Magnetic moments of K2MnNiF8 (P21/c)

The starting structure is that of RbMnF4 (P21/c), with the Mn on one of its sites replaced by Ni, and Rb replaced by K.

VASP relaxed the atoms and the lattice in PBE+U, with PBE PAW potentials (F, K_sv, Mn_pv, Ni_pv), a 520 eV cutoff, Gaussian smearing of 0.05 eV, U = 3.9 eV on Mn d, U = 6.2 eV on Ni d and 4×3×3 k-points along the computed cell's own vectors. r2SCAN was run once at that geometry, with no U, from the same starting spins. The spins are collinear and spin–orbit coupling is left out, so no moment has an orbital part. An atom's moment is the part within a sphere round it, so the atoms' moments needn't add up to the cell's. In a test, such moments on V to Ni lay typically 0.2 to 0.4 μB from measured ordered moments. In a test, a search of spin orders like the one below ended with antiparallel spins for three in four known antiferromagnets, and with parallel ones for seven in eight ferromagnets.

Computing times, on virtual CPUs of a shared Intel Xeon server
Method | k-points | Work | Runs | Total CPU time
PBE+U (VASP) | 4×3×3 | 1 cell of 24 atoms, relaxed | 10 | 10 h
r2SCAN (VASP) | 4×3×3 | 1 cell of 24 atoms, fixed geometry | 1 | 2 h
A total includes any relaxation, mostly from another method's geometry, and further runs for band edges, spin states, other properties or references, whose cells and meshes can differ.

The PBE+U formation energy is against the pure elements, each relaxed by the same method but with no U on Mn or Ni. It includes the fitted corrections of Wang et al. (2021) that the Materials Project uses: −0.462 eV for each F, −1.668 eV for each Mn and −2.541 eV for each Ni. In a test on known compounds, such values lay typically 0.05 eV per atom from measured enthalpies, and over 0.18 in one case of ten. It doesn't show whether the crystal is stable against other compounds.

The crystal is monoclinic (P21/c). Its 24-atom cell in extended XYZ format, in Å:
24
Lattice="6.1247 0 -0.1985 0 7.6506 0 -0.3684 0 7.6662" pbc="T T T"
F 3.965 7.17 7.027
F 4.206 7.209 3.996
F 1.366 3.383 7.305
F 1.55 0.442 3.472
F 5.191 2.04 7.424
F 0.381 5.865 3.877
F 0.565 5.611 0.044
F 5.375 1.785 3.591
F 0.216 0.143 5.649
F 5.356 3.968 5.652
F 5.54 7.508 1.819
F 0.4 3.682 1.816
F 4.149 4.306 3.193
F 1.607 3.345 4.274
F 1.791 0.48 0.441
F 4.39 4.267 0.163
K 2.871 2.342 2.038
K 3.07 6.167 1.597
K 2.885 5.309 5.43
K 2.687 1.483 5.871
Mn -0.184 0 3.833
Mn 0 3.825 0
Ni 0 0 0
Ni -0.184 3.825 3.833

Spin moments in μB, in the same order of atoms:
PBE+U: 0.00 0.00 0.00 0.00 0.00 0.00 0.00 0.00 0.00 0.00 0.00 0.00 0.00 0.00 0.00 0.00 0.00 0.00 0.00 0.00 3.08 3.08 1.82 1.82
r2SCAN: 0.02 0.03 0.03 0.03 0.03 0.03 0.03 0.03 0.03 0.03 0.03 0.03 0.02 0.02 0.02 0.03 0.00 0.00 0.00 0.00 2.96 2.96 1.70 1.70

Net spin moment of the 24-atom cell: PBE+U gives 10.00 μB, r2SCAN gives 10.00 μB
Formation energy: PBE+U gives −2.711 eV/atom
Volume: PBE+U gives 14.94 Å³ per atom

In PBE+U the state given has parallel spins, and a gap at the computed k-points. Its spins started with sizes of 5 μB on Mn and 1 μB on Ni. The crystal was first relaxed from a start with parallel spins, and two other patterns of signs were then tried at that geometry. The first state is the one given. The nearest other had antiparallel spins that cancel, and lay 23 meV per atom of Mn or Ni above it. An order that wasn't tried may lie lower. The relaxation kept the symmetry of the atoms and their starting spins. Any distortions of under 0.02 Å were then averaged out.